Relaxed structures: GeSe

In a sheet of GeSe, a fraction x of the Ge atoms was replaced by Pb. Every composition used one cell of 16 atoms with 8 of these sites, and the atoms and the in-plane lattice relaxed.

A sheet of PbGe3Se4, relaxed in PBE (GPAW):
16
Lattice="4.4087 8.1089 0 -8.8174 0 0 0 0 15.7233" pbc="T T F"
Pb 0.416 0.998 6.401
Pb -3.993 5.084 6.401
Se -1.872 7.095 6.497
Se -2.108 2.913 6.597
Se -6.516 3.168 6.597
Ge -3.997 1.005 6.699
Ge 0.412 5.076 6.699
Se 2.133 7.095 6.678
Ge -1.705 7.095 9.022
Ge -1.724 2.979 9.117
Ge -6.133 3.102 9.117
Se 0.009 0.966 9.189
Se -4.388 1.056 9.194
Se 0.021 5.025 9.194
Se -4.399 5.115 9.189
Ge 2.668 7.095 9.195

A sheet of Pb5Ge3Se8, relaxed in PBE (GPAW):
16
Lattice="4.4641 8.4713 0 -8.9282 0 0 0 0 15.8948" pbc="T T F"
Pb 0.414 1.059 6.498
Se -6.623 3.357 6.522
Se -2.158 7.232 6.522
Se -2.258 3.121 6.578
Se 2.206 7.468 6.578
Ge -3.983 1.059 6.7
Ge -3.932 5.244 6.697
Ge 0.533 5.345 6.697
Se -4.283 1.059 9.231
Se -4.271 5.301 9.241
Se 0.193 5.288 9.241
Se 0.177 1.059 9.334
Pb -6.37 3.188 9.295
Pb -1.906 7.401 9.295
Pb -1.885 3.17 9.365
Pb 2.579 7.419 9.365

A sheet of Pb3GeSe4, relaxed in PBE (GPAW):
16
Lattice="4.45 8.5933 0 -8.9 0 0 0 0 15.952" pbc="T T F"
Pb 0.424 1.047 6.543
Se -6.45 3.222 6.523
Pb 0.424 5.398 6.543
Se -2.242 3.222 6.634
Se -2.185 7.319 6.56
Se 2.265 7.72 6.56
Ge -3.97 1.146 6.75
Ge -3.97 5.299 6.75
Se -4.261 1.065 9.282
Pb -6.364 3.222 9.304
Se -4.261 5.38 9.282
Pb -1.904 7.499 9.347
Pb 2.546 7.539 9.347
Se 0.179 1.085 9.377
Pb -1.877 3.222 9.439
Se 0.179 5.36 9.377

A sheet of PbSe, relaxed in PBE (GPAW):
16
Lattice="4.4053 8.7984 0 -8.8105 0 0 0 0 16.0664" pbc="T T F"
Se -6.354 3.299 6.592
Se -1.949 3.299 6.592
Se -1.949 7.699 6.592
Se 2.457 7.699 6.592
Pb -4.148 1.1 6.652
Pb 0.258 1.1 6.652
Pb -4.148 5.499 6.652
Pb 0.258 5.499 6.652
Pb -6.35 3.299 9.415
Pb -1.945 3.299 9.415
Pb -1.945 7.699 9.415
Pb 2.46 7.699 9.415
Se -4.151 1.1 9.474
Se 0.254 1.1 9.474
Se -4.151 5.499 9.474
Se 0.254 5.499 9.474
